Relaxed structures: ThCo3

Biaxial strain was applied to ThCo3 in the (0001) plane. Positive strain is tensile. The atoms and the rest of the lattice relaxed, so that the only stress is the imposed one.

ThCo3 (R-3m), spin-polarized, relaxed in PBEsol:
{"group": "R-3m", "cell": {"a": 4.889, "c": 24.491}, "sites": [["Co", "3b", 0, 0, 0.5], ["Co", "6c", 0, 0, 0.3327], ["Co", "18h", 0.0013, 0.5006, 0.0798], ["Th", "3a", 0, 0, 0], ["Th", "6c", 0, 0, 0.1376]]}

ThCo3 (R-3m), +0.5% biaxial strain in the (0001) plane, spin-polarized, relaxed in PBEsol:
{"group": "R-3m", "cell": {"a": 4.913, "c": 24.382}, "sites": [["Co", "3b", 0, 0, 0.5], ["Co", "6c", 0, 0, 0.3327], ["Co", "18h", 0.0016, 0.5008, 0.0799], ["Th", "3a", 0, 0, 0], ["Th", "6c", 0, 0, 0.1379]]}

ThCo3 (R-3m), +1% biaxial strain in the (0001) plane, spin-polarized, relaxed in PBEsol:
{"group": "R-3m", "cell": {"a": 4.938, "c": 24.275}, "sites": [["Co", "3b", 0, 0, 0.5], ["Co", "6c", 0, 0, 0.3326], ["Co", "18h", 0.0019, 0.5009, 0.0799], ["Th", "3a", 0, 0, 0], ["Th", "6c", 0, 0, 0.1381]]}
